Relaxed structures: IrCo6Ni

One point defect at a time was put into IrCo6Ni: Ir-on-Co antisite (site 2 of 2); O interstitial; H interstitial. The perfect cell has 24 atoms. Its lattice was held, and the atoms relaxed.

IrCo6Ni (P-6m2), spin-polarized, relaxed in PBEsol:
{"group": "P-6m2", "cell": {"a": 5.01, "c": 4.022}, "sites": [["Co", "3j", 0.5058, 0.0116, 0], ["Co", "3k", 0.3337, 0.1669, 0.5], ["Ir", "1d", "1/3", "2/3", 0.5], ["Ni", "1a", 0, 0, 0]]}

A neutral Ir-on-Co antisite (site 2 of 2) in IrCo6Ni (P-6m2), 24-atom cell, spin-polarized, relaxed in PBEsol:
24
Lattice="5.01 0 4.0219 -2.505 4.3388 4.0219 -2.505 -4.3388 4.0219" pbc="T T T"
Co -0.004 -1.451 2.015
Co -1.25 0.735 2.015
Co 1.219 0.717 2.017
Co -1.205 -2.191 4.029
Co 1.213 -2.176 4.006
Ni -0.004 0.002 4.022
Co 2.491 0.038 4.038
Co -2.498 0.053 4.023
Co -1.295 2.137 4.021
Co 1.295 2.139 4.015
Ni -2.488 4.324 4.052
Ir 1.251 -3.615 6.033
Ir -2.509 -1.444 6.033
Co -0.011 -1.415 6.027
Ir 2.523 -1.409 6.036
Co -3.734 0.73 6.03
Co -1.262 0.715 6.028
Co 1.254 0.729 6.029
Ir -0.023 2.858 6.03
Co 2.511 2.869 6.036
Co -2.518 0.035 8.027
Ni 0.021 -0.008 8.014
Co 1.301 2.142 8.044
Co 1.215 -2.176 8.061

A neutral Ir-on-Co antisite (site 2 of 2) in IrCo6Ni (P-6m2), 24-atom cell, spin-polarized, relaxed in r2SCAN:
24
Lattice="5.0608 0 4.0539 -2.5304 4.3828 4.0539 -2.5304 -4.3828 4.0539" pbc="T T T"
Ni 0.015 -0.011 0.034
Co -1.261 0.744 2.031
Co 1.237 0.72 2.034
Co 1.219 -2.197 4.035
Co -1.321 2.158 4.048
Co 1.317 2.155 4.045
Co -1.207 -2.218 4.062
Ni -0.007 0.004 4.054
Co 2.512 0.043 4.073
Co -2.53 0.065 4.06
Ir -2.528 -1.462 6.081
Co -0.005 -1.431 6.073
Ir 2.554 -1.42 6.094
Co -3.768 0.74 6.077
Co -1.275 0.72 6.077
Co 1.27 0.737 6.079
Co -2.534 2.915 6.083
Ir -0.024 2.881 6.068
Co 2.536 2.893 6.085
Co 1.214 -2.2 8.132
Co -2.549 0.049 8.084
Ni 0.017 -0.007 8.074
Co 1.316 2.162 8.108
Ir -1.26 0.727 10.135

A neutral O interstitial in IrCo6Ni (P-6m2), 24-atom cell, spin-polarized, relaxed in PBEsol:
{"group": "R3", "cell": {"a": 8.678, "c": 12.066}, "sites": [["Co", "9b", 0.0006, 0.8101, 0.5076], ["Co", "9b", 0.0012, 0.5056, 0.0005], ["Co", "9b", 0.0012, 0.5072, 0.664], ["Co", "9b", 0.002, 0.836, 0.8319], ["Co", "9b", 0.1651, 0.8298, 0.6671], ["Co", "9b", 0.1656, 0.6689, 0.8263], ["Ir", "9b", 0.0001, 0.3346, 0.8334], ["Ni", "3a", 0, 0, 0.3071], ["Ni", "3a", 0, 0, 0.6679], ["Ni", "3a", 0, 0, 0.9977], ["O", "3a", 0, 0, 0.4539]]}

A neutral O interstitial in IrCo6Ni (P-6m2), 24-atom cell, spin-polarized, relaxed in r2SCAN:
{"group": "R3", "cell": {"a": 8.766, "c": 12.162}, "sites": [["Co", "9b", 0.0003, 0.8065, 0.5129], ["Co", "9b", 0.0009, 0.5107, 0.6663], ["Co", "9b", 0.0009, 0.5057, 0.0044], ["Co", "9b", 0.0017, 0.8376, 0.8336], ["Co", "9b", 0.167, 0.8312, 0.6702], ["Co", "9b", 0.1671, 0.6676, 0.8272], ["Ir", "9b", 0.0019, 0.335, 0.8361], ["Ni", "3a", 0, 0, 0.31], ["Ni", "3a", 0, 0, 0.671], ["Ni", "3a", 0, 0, 0.9982], ["O", "3a", 0, 0, 0.4575]]}

A neutral H interstitial in IrCo6Ni (P-6m2), 24-atom cell, spin-polarized, relaxed in PBEsol:
{"group": "R3", "cell": {"a": 8.678, "c": 12.066}, "sites": [["Co", "9b", 0, 0.8356, 0.6583], ["Co", "9b", 0, 0.8393, 0.9901], ["Co", "9b", 0.0001, 0.171, 0.4886], ["Co", "9b", 0.0001, 0.1666, 0.1568], ["Co", "9b", 0.1612, 0.1611, 0.3235], ["Co", "9b", 0.1664, 0.4995, 0.4903], ["H", "3a", 0, 0, 0.5704], ["Ir", "9b", 0.0013, 0.6675, 0.8235], ["Ni", "9b", 0.0004, 0.3342, 0.6567]]}

A neutral H interstitial in IrCo6Ni (P-6m2), 24-atom cell, spin-polarized, relaxed in r2SCAN:
{"group": "R3", "cell": {"a": 8.766, "c": 12.162}, "sites": [["Co", "9b", 0, 0.1709, 0.8349], ["Co", "9b", 0.0001, 0.8401, 0.3366], ["Co", "9b", 0.0001, 0.1661, 0.5031], ["Co", "9b", 0.0002, 0.836, 0.0051], ["Co", "9b", 0.1603, 0.16, 0.67], ["Co", "9b", 0.1667, 0.0001, 0.1702], ["H", "3a", 0, 0, 0.9207], ["Ir", "9b", 0.0012, 0.6674, 0.1698], ["Ni", "9b", 0.0001, 0.3332, 0.3366]]}
